Relaxed structures: MnPdCoNi5

In MnPdCoNi5, every Ni atom was replaced by Cu or Pt. Each began in the structure of MnPdCoNi5, and the atoms and the lattice relaxed within its symmetry.

MnPdCoNi5 (Pmm2), spin-polarized, relaxed in PW91 (SIESTA):
{"group": "Pmm2", "cell": {"a": 3.593, "b": 3.607, "c": 7.251}, "sites": [["Co", "1b", 0, 0.5, 0.7521], ["Mn", "1a", 0, 0, 0.0024], ["Ni", "1b", 0, 0.5, 0.2432], ["Ni", "1c", 0.5, 0, 0.2443], ["Ni", "1c", 0.5, 0, 0.7558], ["Ni", "1d", 0.5, 0.5, 0.5024], ["Ni", "1d", 0.5, 0.5, 0.999], ["Pd", "1a", 0, 0, 0.5007]]}

MnPdCoCu5 (Pmm2), spin-polarized, relaxed in PW91 (SIESTA):
{"group": "Pmm2", "cell": {"a": 3.652, "b": 3.708, "c": 7.374}, "sites": [["Co", "1c", 0.5, 0, 0.2412], ["Cu", "1b", 0, 0.5, 0.2467], ["Cu", "1b", 0, 0.5, 0.7519], ["Cu", "1c", 0.5, 0, 0.7558], ["Cu", "1d", 0.5, 0.5, 0.0023], ["Cu", "1d", 0.5, 0.5, 0.498], ["Mn", "1a", 0, 0, 0.0061], ["Pd", "1a", 0, 0, 0.4979]]}

MnPdCoPt5 (Pmm2), spin-polarized, relaxed in PW91 (SIESTA):
{"group": "Pmm2", "cell": {"a": 3.874, "b": 3.911, "c": 7.849}, "sites": [["Co", "1b", 0, 0.5, 0.7475], ["Mn", "1a", 0, 0, 0.9977], ["Pd", "1a", 0, 0, 0.5079], ["Pt", "1b", 0, 0.5, 0.2459], ["Pt", "1c", 0.5, 0, 0.2449], ["Pt", "1c", 0.5, 0, 0.755], ["Pt", "1d", 0.5, 0.5, 0.5093], ["Pt", "1d", 0.5, 0.5, 0.9919]]}

MnPdCoPt5 (Pmm2), held on the lattice of MnPdCoNi5, spin-polarized, relaxed in PBEsol (VASP):
{"group": "Pmm2", "cell": {"a": 3.542, "b": 3.557, "c": 7.097}, "sites": [["Co", "1c", 0.5, 0, 0.2404], ["Mn", "1a", 0, 0, 0.0107], ["Pd", "1a", 0, 0, 0.4907], ["Pt", "1b", 0, 0.5, 0.243], ["Pt", "1b", 0, 0.5, 0.7574], ["Pt", "1c", 0.5, 0, 0.7579], ["Pt", "1d", 0.5, 0.5, 0.009], ["Pt", "1d", 0.5, 0.5, 0.4908]]}

MnPdCoPt5 (Pmm2), held on the lattice of MnPdCoNi5, spin-polarized, relaxed in PW91 (SIESTA) (doubtful):
{"group": "Pmm2", "cell": {"a": 3.592, "b": 3.607, "c": 7.252}, "sites": [["Co", "1b", 0, 0.5, 0.757], ["Mn", "1a", 0, 0, 0.9907], ["Pd", "1a", 0, 0, 0.5086], ["Pt", "1b", 0, 0.5, 0.2433], ["Pt", "1c", 0.5, 0, 0.2432], ["Pt", "1c", 0.5, 0, 0.7565], ["Pt", "1d", 0.5, 0.5, 0.5092], ["Pt", "1d", 0.5, 0.5, 0.9914]]}
